Relaxed structures: Cu4Ga2O7

In Cu4Ga2O7, every Cu atom was replaced by Mg or Cd. Each began in the structure of Cu4Ga2O7, and the atoms and the lattice relaxed within its symmetry.

Cd4Ga2O7 (P63/mmc), relaxed in PBEsol (VASP):
{"group": "P6_3/mmc", "cell": {"a": 3.37, "c": 36.215}, "sites": [["Cd", "4e", 0, 0, 0.1712], ["Cd", "4f", "1/3", "2/3", 0.0852], ["Ga", "2a", 0, 0, 0], ["Ga", "2c", "1/3", "2/3", 0.25], ["O", "2b", 0, 0, 0.25], ["O", "4e", 0, 0, 0.1111], ["O", "4f", "1/3", "2/3", 0.0246], ["O", "4f", "1/3", "2/3", 0.1961]]}

Cd4Ga2O7 (P63/mmc), held on the lattice of Cu4Ga2O7, relaxed in PBEsol (VASP):
{"group": "P6_3/mmc", "cell": {"a": 3.145, "c": 32.996}, "sites": [["Cd", "4e", 0, 0, 0.1694], ["Cd", "4f", "1/3", "2/3", 0.0834], ["Ga", "2a", 0, 0, 0], ["Ga", "2c", "1/3", "2/3", 0.25], ["O", "2b", 0, 0, 0.25], ["O", "4e", 0, 0, 0.1095], ["O", "4f", "1/3", "2/3", 0.0232], ["O", "4f", "1/3", "2/3", 0.1953]]}
